Ba2Fe2O5 (P4/mmm)

Ba2Fe2O5 was modelled from Ba2V2O5 (P4/mmm) by replacing V by Fe.

r2SCAN: meta-GGA DFT (our DFT code), gave the structure
PBEsol: plane-wave DFT (our DFT code), relaxed for itself
AM05+SOC: plane-wave DFT (VASP), at the r2SCAN geometry

Computing times, on virtual CPUs of a shared AMD EPYC server
Method | k-points | One run
r2SCAN (our DFT code) | 8×8×4 | 82 s on 1 CPU
r2SCAN (GPAW) | 8×8×4 | not given
PBEsol (our DFT code) | 8×8×4 | 57 s on 1 CPU
AM05+SOC (VASP) | 8×8×4 | not given
SCAN (VASP) | 8×8×4 | not given
r2SCAN-L (VASP) | 8×8×4 | not given
HSE06 (our DFT code) | 8×8×4 | 53 s on 8 CPUs
HISS (our DFT code) | 4×4×2 | 86 s on 1 CPU
PBEsol+DMFT (w2dynamics) | 10×10×6 | not given
One run is the wall time to compute the 9-atom cell from scratch, at fixed geometry with those k-points, plus any analysis of its bands, orbitals and charges, which differs between methods. DMFT's k-points and times are for primitive cells, which can have fewer atoms, and one run covers its bands and all the iterations of its loop.

r2SCAN tends to overstate a metal's moments. r2SCAN often misses the gap of magnetic compounds like this one. The density of states is a broadened average over interpolated bands, and can be 20% or more from the value at the Fermi level itself. Bulk Ba2Fe2O5 was computed with parallel spins. At its relaxed geometry under PBEsol, the lower of two antiparallel starts ends about 135 meV per magnetic atom lower, so the moment, gap and stability given are not the ground state's. That test may not hold for r2SCAN, which finds much larger moments.

Property | r2SCAN | PBEsol | AM05+SOC
Formation energy (eV/atom) | −2.227 | n/a | n/a
Spin moment per atom (μB) | 1.05 | 0.78 | 0.90
Volume per atom (Å³) | 14.26 | n/a | n/a
Density of states at E_F (states/eV per atom) | 0.29 | 0.42 | 0.60

It has no band gap in r2SCAN, and the states at the Fermi level are mainly Fe d. Dynamical mean-field theory (PBEsol+DMFT in w2dynamics; U = 7.2 eV and J = 0.82 eV on Fe d; a static U of 8 eV on O p) describes the paramagnet at 600 K. Such results depend on U and J, and a gap is typically 0.6 eV off. The paramagnet is an insulator, whose states are 35% Fe d just below the gap and 69% just above. It has a gap of about 1.6 eV and unscreened d moments of up to 4.6 μB.

A sample of this composition has been made, with a cell that fits P21/c (Clemens et al., 2014).

At 0 K, PBEsol finds no imaginary vibration at the zone centre.

Tetragonal, P4/mmm (No. 123), with a = 3.964 Å, c = 8.165 Å
O 1c (1/2, 1/2, 0), 4i (0, 1/2, 0.270)
Fe 2h (1/2, 1/2, 0.236)
Ba 1a (0, 0, 0), 1b (0, 0, 1/2)